Relaxed structures: ScMoO2

Films of ScMoO2 were cut with (10-10) or (11-20) faces. Each has the bulk's composition, and bare surfaces. Indices refer to the conventional cell of the ordered crystal (R-3m). The in-plane lattice was held at the bulk's, and all atoms relaxed.

ScMoO2 (R-3m), relaxed in r2SCAN:
{"group": "R-3m", "cell": {"a": 3.045, "c": 18.882}, "sites": [["Mo", "3b", 0, 0, 0.5], ["O", "6c", 0, 0, 0.3914], ["Sc", "3a", 0, 0, 0]]}

The (10-10) surface of ScMoO2 (R-3m), 8.7 Å film, relaxed in r2SCAN:
40
Lattice="3.0451 0 0 0 18.8827 0 0 0 20.8522" pbc="T T F"
O 1.523 17.379 6.33
Sc 1.523 6.606 6.429
O 1.523 13.613 6.421
O 0 5.28 7.037
Mo 1.523 15.634 6.957
O 0 1.309 7.26
Sc 0 12.825 7.416
Mo 0 3.212 7.738
Sc 1.523 18.849 7.693
O 1.523 7.398 8.202
O 1.523 11.368 8.228
Mo 1.523 9.473 8.548
Mo 0 15.691 8.765
O 0 17.803 8.862
Sc 0 6.037 9.074
O 0 13.616 9.296
Mo 1.523 3.192 9.624
O 1.523 1.113 9.737
O 1.523 5.242 10.132
Sc 1.523 12.534 10.3
Sc 0 0.054 10.552
O 0 7.346 10.72
O 0 11.475 11.115
Mo 0 9.397 11.228
O 1.523 17.855 11.556
Sc 1.523 6.552 11.778
O 1.523 13.668 11.99
Mo 1.523 15.781 12.087
Mo 0 3.115 12.304
O 0 1.22 12.624
O 0 5.191 12.651
Mo 1.523 9.377 13.114
Sc 0 12.622 13.159
Sc 1.523 18.647 13.436
O 1.523 11.279 13.592
O 1.523 7.308 13.815
Mo 0 15.837 13.895
Sc 0 5.982 14.423
O 0 17.858 14.431
O 0 14.092 14.522

The (10-10) surface of ScMoO2 (R-3m), 8.7 Å film, relaxed in PBEsol:
40
Lattice="3.0222 0 0 0 18.7814 0 0 0 20.8522" pbc="T T F"
O 1.511 17.261 6.315
O 1.511 13.551 6.428
Sc 1.511 6.486 6.468
Mo 1.511 15.533 6.961
O 0 5.149 7.116
O 0 1.314 7.303
Sc 0 12.782 7.47
Sc 1.511 18.688 7.738
Mo 0 3.154 7.79
O 1.511 7.399 8.172
O 1.511 11.37 8.288
Mo 1.511 9.457 8.776
Mo 0 15.604 8.789
O 0 17.683 8.864
Sc 0 6.036 9.09
O 0 13.595 9.339
O 1.511 1.04 9.67
Mo 1.511 3.118 9.859
O 1.511 5.232 10.12
Sc 1.511 12.424 10.274
Sc 0 0.097 10.578
O 0 7.289 10.732
Mo 0 9.403 10.993
O 0 11.481 11.182
O 1.511 17.707 11.513
Sc 1.511 6.485 11.762
O 1.511 13.619 11.988
Mo 0 3.064 12.076
Mo 1.511 15.698 12.063
O 0 1.151 12.564
O 0 5.122 12.681
Mo 1.511 9.367 13.062
Sc 0 12.614 13.114
Sc 1.511 18.52 13.382
O 1.511 11.207 13.549
O 1.511 7.372 13.737
Mo 0 15.769 13.891
Sc 0 6.035 14.384
O 0 17.751 14.424
O 0 14.041 14.537

The (11-20) surface of ScMoO2 (R-3m), 10.6 Å film, relaxed in r2SCAN:
28
Lattice="6.5352 -0.0037 0 -1.416 5.0806 0 0 0 22.0669" pbc="T T F"
Sc -0.708 2.54 6.436
O 5.091 0.646 6.455
O 0.028 4.431 6.455
Mo 3.268 -0.002 7.082
Sc 0 0 7.848
O 0.572 1.999 7.846
O 4.547 3.078 7.846
Mo 2.56 2.538 8.282
Mo 3.268 -0.002 9.282
O 5.296 0.551 9.481
Sc -0.708 2.54 9.479
O -0.177 4.526 9.481
Sc 0 0 11.033
O 0.572 1.996 11.033
Mo 2.56 2.538 11.033
O 4.547 3.081 11.033
O 5.296 0.551 12.586
Sc -0.708 2.54 12.588
O -0.177 4.526 12.586
Mo 3.268 -0.002 12.785
Mo 2.56 2.538 13.785
Sc 0 0 14.219
O 0.572 1.999 14.221
O 4.547 3.078 14.221
Mo 3.268 -0.002 14.985
O 5.091 0.646 15.612
Sc -0.708 2.54 15.631
O 0.028 4.431 15.612

The (11-20) surface of ScMoO2 (R-3m), 10.6 Å film, relaxed in PBEsol:
28
Lattice="6.4991 0 0 -1.4054 5.0425 0 0 0 22.0669" pbc="T T F"
O 5.049 0.641 6.49
Sc -0.703 2.521 6.459
O 0.044 4.401 6.49
Mo 3.25 0 7.116
Sc 0 0 7.871
O 0.585 1.99 7.856
O 4.509 3.052 7.856
Mo 2.547 2.521 8.294
Mo 3.25 0 9.332
O 5.261 0.547 9.493
Sc -0.703 2.521 9.488
O -0.168 4.495 9.493
Sc 0 0 11.033
O 0.573 1.984 11.033
Mo 2.547 2.521 11.033
O 4.521 3.058 11.033
O 5.261 0.547 12.574
Sc -0.703 2.521 12.579
O -0.168 4.495 12.574
Mo 3.25 0 12.735
Mo 2.547 2.521 13.773
Sc 0 0 14.196
O 0.585 1.99 14.211
O 4.509 3.052 14.211
Mo 3.25 0 14.95
O 5.049 0.641 15.577
Sc -0.703 2.521 15.608
O 0.044 4.401 15.577
